Relaxed structures: TaNb

The Nb and Ta atoms of TaNb were arranged in different patterns on the sites that they share. All patterns used one cell of 8 atoms, and the atoms and the lattice relaxed.

TaNb (P4/nmm), P4/nmm order with 25% unlike pairs, relaxed in PBE (VASP):
{"group": "P4/nmm", "origin": 2, "cell": {"a": 3.313, "c": 13.258}, "sites": [["Nb", "2c", 0.25, 0.25, 0.1867], ["Nb", "2c", 0.25, 0.25, 0.9374], ["Ta", "2c", 0.25, 0.25, 0.4374], ["Ta", "2c", 0.25, 0.25, 0.6885]]}

TaNb (P4/mmm), relaxed in PBE (VASP):
{"group": "P4/mmm", "cell": {"a": 3.316, "c": 3.311}, "sites": [["Nb", "1a", 0, 0, 0], ["Ta", "1d", 0.5, 0.5, 0.5]]}

TaNb (P4/nmm), P4/nmm order with 75% unlike pairs, relaxed in PBE (VASP):
{"group": "P4/nmm", "origin": 2, "cell": {"a": 3.316, "c": 13.241}, "sites": [["Nb", "2c", 0.25, 0.25, 0.0617], ["Nb", "2c", 0.25, 0.25, 0.3125], ["Ta", "2c", 0.25, 0.25, 0.5633], ["Ta", "2c", 0.25, 0.25, 0.8124]]}

TaNb (P4/nmm), P4/nmm order with 50% unlike pairs, relaxed in PBE (VASP):
{"group": "P4/nmm", "origin": 2, "cell": {"a": 3.309, "c": 6.64}, "sites": [["Nb", "2c", 0.25, 0.25, 0.1237], ["Ta", "2c", 0.25, 0.25, 0.6263]]}
